Computed properties of Ti3Mo (P4/mmm)

This crystal was built from Nb3Mo (P4/mmm) by replacing Nb by Ti.

Method
We optimised the atoms and lattice with plane-wave r2SCAN in our DFT code, keeping the symmetry. We then ran the hybrid HSE06 (our DFT code) on the result. For comparison we relaxed it with PBEsol (our DFT code).

Computing times, on virtual CPUs of a shared AMD EPYC server
Method | k-points | One run
r2SCAN (our DFT code) | 8×8×11 | 28 s on 1 CPU
r2SCAN (VASP) | 8×8×11 | not given
PBEsol (our DFT code) | 8×8×11 | 26 s on 1 CPU
rMS-RPBEl (VASP) | 8×8×11 | not given
LAK (VASP) | 8×8×11 | not given
HSE06 (our DFT code) | 7×7×9 | 67 s on 2 CPUs
One run is the wall time to compute the 4-atom cell from scratch, at fixed geometry with those k-points, plus any analysis of its bands, orbitals and charges, which differs between methods.

A machine-learned potential finds that this structure, once disturbed, distorts and gains at least 6 meV per atom. HSE06 tends to make a metal's bands too wide and its moments too large, so a GGA is often nearer to measurement. The density of states is a broadened average over interpolated bands, and can be 20% or more from the value at the Fermi level itself.

Properties
Formation energy (eV/atom): r2SCAN gives 0.028, PBEsol gives 0.000
Volume per atom (Å³): r2SCAN gives 16.31, PBEsol gives 15.79
Bulk modulus (GPa): PBEsol gives 149
Density of states at E_F (states/eV per atom): r2SCAN gives 1.61, HSE06 gives 1.14, PBEsol gives 1.67
Shear modulus (GPa): PBEsol gives 37

It has no band gap in r2SCAN, and the states at the Fermi level are mainly Ti d. It has none in HSE06 either. The machine-learned potential PET-OMat-S disagrees on the shear modulus, giving 17 GPa. LDA in the program GPAW has no result, as it didn't converge within the allowed steps.

Stability
At 0 K, the machine-learned potential PET-OMat-S finds it unstable, with imaginary vibration at the zone centre (down to 52i cm⁻¹). In r2SCAN it is unstable against its elements.

Structure
data_Ti3Mo
_symmetry_space_group_name_H-M 'P4/mmm'
_symmetry_Int_Tables_number 123
_cell_length_a 4.516
_cell_length_b 4.516
_cell_length_c 3.199
_cell_angle_alpha 90
_cell_angle_beta 90
_cell_angle_gamma 90
loop_
_atom_site_label
_atom_site_fract_x
_atom_site_fract_y
_atom_site_fract_z
Ti1 0 0 0
Ti2 0 0.5 0.5
Mo1 0.5 0.5 0